Relaxed structures: Sr6RhGa2

Films of Sr6RhGa2 with (10-10) faces were cut to different thicknesses. Each has the bulk's composition, and bare surfaces. Indices refer to the conventional cell of the ordered crystal (P-62m). The in-plane lattice was held at the bulk's, and all atoms relaxed.

Sr6RhGa2 (P-62m), relaxed in PBEsol:
{"group": "P-62m", "cell": {"a": 8.82, "c": 4.376}, "sites": [["Ga", "2d", "1/3", "2/3", 0.5], ["Rh", "1a", 0, 0, 0], ["Sr", "3f", 0, 0.5893, 0], ["Sr", "3g", 0, 0.2418, 0.5]]}

The (10-10) surface of Sr6RhGa2 (P-62m), 7.6 Å film, relaxed in r2SCAN:
9
Lattice="8.9236 0 0 0 4.4571 0 0 0 19.2788" pbc="T T F"
Sr 6.898 0 6.301
Sr 3.213 2.229 7.547
Ga 8.792 2.229 7.593
Sr 0.956 0 9.639
Rh 4.074 0 9.639
Sr 6.242 2.229 9.639
Sr 3.213 2.229 11.732
Ga 8.792 2.229 11.685
Sr 6.898 0 12.978

The (10-10) surface of Sr6RhGa2 (P-62m), 7.6 Å film, relaxed in PBEsol:
9
Lattice="8.8197 0 0 0 4.3764 0 0 0 19.2788" pbc="T T F"
Sr 6.7 0 6.423
Sr 3.206 2.188 7.597
Ga 8.711 2.188 7.577
Sr 0.961 0 9.639
Rh 4.092 0 9.639
Sr 6.22 2.188 9.639
Sr 3.206 2.188 11.682
Ga 8.711 2.188 11.701
Sr 6.7 0 12.856

The (10-10) surface of Sr6RhGa2 (P-62m), 15.3 Å film, relaxed in r2SCAN:
18
Lattice="8.9236 0 0 0 4.4571 0 0 0 26.9162" pbc="T T F"
Sr 7.563 0 5.822
Ga 0.033 2.229 7.45
Sr 3.241 2.229 7.475
Sr 6.373 2.229 9.368
Rh 4.132 0 9.641
Sr 0.74 0 9.779
Sr 3.23 2.229 11.428
Ga 8.721 2.229 12.229
Sr 6.123 0 12.727
Sr 1.661 0 14.189
Ga 4.259 2.229 14.687
Sr 7.692 2.229 15.488
Sr 5.201 0 17.137
Rh 8.594 0 17.275
Sr 1.911 2.229 17.548
Sr 7.703 2.229 19.441
Ga 4.495 2.229 19.467
Sr 3.101 0 21.094

The (10-10) surface of Sr6RhGa2 (P-62m), 15.3 Å film, relaxed in PBEsol:
18
Lattice="8.8197 0 0 0 4.3764 0 0 0 26.9162" pbc="T T F"
Sr 7.058 0 6.159
Ga 0.036 2.188 7.476
Sr 3.274 2.188 7.581
Sr 6.359 2.188 9.511
Rh 4.174 0 9.663
Sr 0.804 0 9.772
Sr 3.226 2.188 11.462
Ga 8.677 2.188 12.23
Sr 6.081 0 12.732
Sr 1.671 0 14.184
Ga 4.267 2.188 14.686
Sr 7.636 2.188 15.454
Sr 5.214 0 17.144
Rh 8.584 0 17.253
Sr 1.949 2.188 17.405
Sr 7.684 2.188 19.335
Ga 4.446 2.188 19.44
Sr 2.648 0 20.757

The (10-10) surface of Sr6RhGa2 (P-62m), 22.9 Å film, relaxed in r2SCAN:
27
Lattice="8.9236 0 0 0 4.4571 0 0 0 34.5535" pbc="T T F"
Sr 7.605 0 5.79
Ga 0.107 2.229 7.4
Sr 3.314 2.229 7.428
Sr 6.445 2.229 9.317
Rh 4.215 0 9.611
Sr 0.813 0 9.732
Sr 3.31 2.229 11.386
Ga 8.785 2.229 12.185
Sr 6.176 0 12.667
Sr 1.73 0 14.082
Ga 4.329 2.229 14.705
Sr 7.693 2.229 15.412
Sr 5.085 0 17.277
Rh 8.79 0 17.277
Sr 2.009 2.229 17.277
Sr 7.693 2.229 19.141
Ga 4.329 2.229 19.848
Sr 1.73 0 20.471
Sr 6.176 0 21.887
Ga 8.785 2.229 22.368
Sr 3.31 2.229 23.167
Sr 0.813 0 24.821
Rh 4.215 0 24.942
Sr 6.445 2.229 25.236
Sr 3.314 2.229 27.126
Ga 0.107 2.229 27.153
Sr 7.605 0 28.763

The (10-10) surface of Sr6RhGa2 (P-62m), 22.9 Å film, relaxed in PBEsol:
27
Lattice="8.8197 0 0 0 4.3764 0 0 0 34.5535" pbc="T T F"
Sr 7.144 0 6.131
Ga 0.087 2.188 7.484
Sr 3.32 2.188 7.587
Sr 6.404 2.188 9.498
Rh 4.218 0 9.69
Sr 0.85 0 9.785
Sr 3.277 2.188 11.474
Ga 8.716 2.188 12.233
Sr 6.11 0 12.723
Sr 1.727 0 14.147
Ga 4.314 2.188 14.737
Sr 7.645 2.188 15.431
Sr 5.095 0 17.277
Rh 8.727 0 17.277
Sr 2.029 2.188 17.277
Sr 7.645 2.188 19.123
Ga 4.314 2.188 19.817
Sr 1.727 0 20.406
Sr 6.11 0 21.83
Ga 8.716 2.188 22.32
Sr 3.277 2.188 23.08
Sr 0.85 0 24.768
Rh 4.218 0 24.863
Sr 6.404 2.188 25.055
Sr 3.32 2.188 26.967
Ga 0.087 2.188 27.07
Sr 7.144 0 28.422
